Crystal record: Y2BiSe (Fd-3m)

This crystal was modelled from Y2BiTe (R-3m) by rearranging the Te and Bi atoms into a pattern of space group Fd-3m, then replacing Te by Se.

Method
We optimised the atoms and lattice with plane-wave r2SCAN in VASP, keeping the symmetry. For comparison we relaxed it with PBEsol (GPAW) and the machine-learned potential PET-OMat-S.

Computing times, on virtual CPUs of a shared AMD EPYC server
Method | k-points | One run
r2SCAN (VASP) | 5×5×5 | not given
PBEsol (GPAW) | 5×5×5 | 10 min on 8 CPUs
PET-OMat-S | n/a | under 1 s on 1 CPU
One run is the wall time to compute the 16-atom cell from scratch, at fixed geometry with those k-points, plus any analysis of its bands, orbitals and charges, which differs between methods.

The density of states is a broadened average over interpolated bands, and can be 20% or more from the value at the Fermi level itself.

Structure
The crystal is cubic, Fd-3m (No. 227, origin choice 1), with a = 12.087 Å. Its sites are Y 32e (0.1320, 0.1320, 0.3680); Se 16c (0.1250, 0.1250, 0.1250); Bi 16d (0.1250, 0.1250, 0.6250).

Properties
Method | Formation energy (eV/atom) | Volume per atom (Å³) | Bulk modulus (GPa) | Density of states within 0.4 eV of E_F (states/eV per atom)
r2SCAN | −1.568 | 27.59 | n/a | 0.37
PBEsol | −1.407 | 26.49 | n/a | 0.38
PET-OMat-S | −1.311 | 27.78 | 64 | n/a

It has no band gap in r2SCAN, and the states at the Fermi level are mainly Y d.

Stability
At 0 K, PET-OMat-S finds no imaginary vibration at the zone centre.